Relaxed structures: CdZnO2

In CdZnO2, one O atom in 14 (next to 3 Cd and 1 Zn) was replaced by N, P or As. All runs used one cell of 28 atoms, in which the atoms and the lattice relaxed.

N substituting for O (next to 3 Cd and 1 Zn) in CdZnO2 (R3m), 1 in 14, spin-polarized, relaxed in PBE (VASP):
{"group": "R3", "cell": {"a": 9.048, "c": 17.309}, "sites": [["Cd", "3a", 0, 0, 0.9244], ["Cd", "9b", 0.0489, 0.8092, 0.5931], ["Cd", "9b", 0.1461, 0.4332, 0.9248], ["N", "3a", 0, 0, 0.3159], ["O", "3a", 0, 0, 0.7959], ["O", "9b", 0.0473, 0.8082, 0.4647], ["O", "9b", 0.0505, 0.8122, 0.9804], ["O", "9b", 0.1423, 0.4272, 0.7958], ["O", "9b", 0.1426, 0.4273, 0.3139], ["Zn", "3a", 0, 0, 0.428], ["Zn", "9b", 0.0481, 0.8098, 0.0946], ["Zn", "9b", 0.1432, 0.4274, 0.4279]]}

P substituting for O (next to 3 Cd and 1 Zn) in CdZnO2 (R3m), 1 in 14, spin-polarized, relaxed in PBE (VASP):
{"group": "R3", "cell": {"a": 9.106, "c": 17.643}, "sites": [["Cd", "3a", 0, 0, 0.7915], ["Cd", "9b", 0.0494, 0.2578, 0.4646], ["Cd", "9b", 0.1336, 0.7089, 0.7842], ["O", "3a", 0, 0, 0.9184], ["O", "9b", 0.0424, 0.2341, 0.0667], ["O", "9b", 0.0493, 0.2431, 0.5894], ["O", "9b", 0.1365, 0.7138, 0.9114], ["O", "9b", 0.1505, 0.7186, 0.3998], ["P", "3a", 0, 0, 0.3969], ["Zn", "3a", 0, 0, 0.2682], ["Zn", "9b", 0.0527, 0.2396, 0.9547], ["Zn", "9b", 0.1443, 0.7165, 0.2875]]}

As substituting for O (next to 3 Cd and 1 Zn) in CdZnO2 (R3m), 1 in 14, spin-polarized, relaxed in PBE (VASP):
{"group": "R3", "cell": {"a": 9.115, "c": 17.732}, "sites": [["As", "3a", 0, 0, 0.2531], ["Cd", "3a", 0, 0, 0.6486], ["Cd", "9b", 0.05, 0.2646, 0.3241], ["Cd", "9b", 0.1313, 0.7072, 0.6406], ["O", "3a", 0, 0, 0.7753], ["O", "9b", 0.0409, 0.233, 0.9238], ["O", "9b", 0.0497, 0.2436, 0.4476], ["O", "9b", 0.1357, 0.714, 0.7676], ["O", "9b", 0.1514, 0.7195, 0.2568], ["Zn", "3a", 0, 0, 0.1201], ["Zn", "9b", 0.053, 0.2392, 0.8123], ["Zn", "9b", 0.1446, 0.7169, 0.1449]]}
